Relaxed structures: Na2BiNbO6

In Na2BiNbO6, every Nb atom was replaced by P, V or Sb. Each began in the structure of Na2BiNbO6, and the atoms and the lattice relaxed within its symmetry.

Na2BiNbO6 (R3), relaxed in PBE (VASP):
{"group": "R3", "cell": {"a": 5.664, "c": 14.138}, "sites": [["Bi", "3a", 0, 0, 0.9988], ["Na", "3a", 0, 0, 0.265], ["Na", "3a", 0, 0, 0.7623], ["Nb", "3a", 0, 0, 0.4989], ["O", "9b", 0.0051, 0.5881, 0.2396], ["O", "9b", 0.0858, 0.3514, 0.0776]]}

Na2BiPO6 (R-3), relaxed in PBE (VASP):
{"group": "R-3", "cell": {"a": 5.471, "c": 13.014}, "sites": [["Bi", "3a", 0, 0, 0], ["Na", "6c", 0, 0, 0.2597], ["O", "18f", 0.0495, 0.4363, 0.2423], ["P", "3b", 0, 0, 0.5]]}

Na2BiVO6 (R3), relaxed in PBEsol (GPAW):
{"group": "R3", "cell": {"a": 5.486, "c": 13.534}, "sites": [["Bi", "3a", 0, 0, 0.0053], ["Na", "3a", 0, 0, 0.2685], ["Na", "3a", 0, 0, 0.7627], ["O", "9b", 0.0165, 0.5851, 0.2359], ["O", "9b", 0.0909, 0.365, 0.0753], ["V", "3a", 0, 0, 0.5061]]}

Na2BiVO6 (R3), relaxed in PBE (VASP):
{"group": "R3", "cell": {"a": 5.566, "c": 13.817}, "sites": [["Bi", "3a", 0, 0, 0.0063], ["Na", "3a", 0, 0, 0.2711], ["Na", "3a", 0, 0, 0.7653], ["O", "9b", 0.0191, 0.5889, 0.2343], ["O", "9b", 0.0885, 0.368, 0.0746], ["V", "3a", 0, 0, 0.507]]}

Na2BiSbO6 (R3), relaxed in PBEsol (GPAW) (doubtful):
{"group": "R3", "cell": {"a": 5.595, "c": 13.731}, "sites": [["Bi", "3a", 0, 0, 0.0014], ["Na", "3a", 0, 0, 0.2386], ["Na", "3a", 0, 0, 0.7362], ["O", "9b", 0.0202, 0.4149, 0.2556], ["O", "9b", 0.0734, 0.7368, 0.0929], ["Sb", "3a", 0, 0, 0.5019]]}

Na2BiSbO6 (R3), relaxed in PBE (VASP):
{"group": "R3", "cell": {"a": 5.673, "c": 13.996}, "sites": [["Bi", "3a", 0, 0, 0.9989], ["Na", "3a", 0, 0, 0.2665], ["Na", "3a", 0, 0, 0.7653], ["O", "9b", 0.0025, 0.5992, 0.2388], ["O", "9b", 0.0801, 0.3567, 0.0771], ["Sb", "3a", 0, 0, 0.4981]]}

Na2BiVO6 (R3), held on the lattice of Na2BiNbO6, relaxed in PBEsol (GPAW):
{"group": "R3", "cell": {"a": 5.58, "c": 13.826}, "sites": [["Bi", "3a", 0, 0, 0.0076], ["Na", "3a", 0, 0, 0.2723], ["Na", "3a", 0, 0, 0.7647], ["O", "9b", 0.0196, 0.5802, 0.2343], ["O", "9b", 0.0928, 0.3647, 0.0735], ["V", "3a", 0, 0, 0.5084]]}

Na2BiVO6 (R3), held on the lattice of Na2BiNbO6, relaxed in PBE (VASP):
{"group": "R3", "cell": {"a": 5.671, "c": 14.098}, "sites": [["Bi", "3a", 0, 0, 0.9912], ["Na", "3a", 0, 0, 0.2331], ["Na", "3a", 0, 0, 0.7253], ["O", "9b", 0.0335, 0.4229, 0.2606], ["O", "9b", 0.1042, 0.7476, 0.1006], ["V", "3a", 0, 0, 0.4906]]}
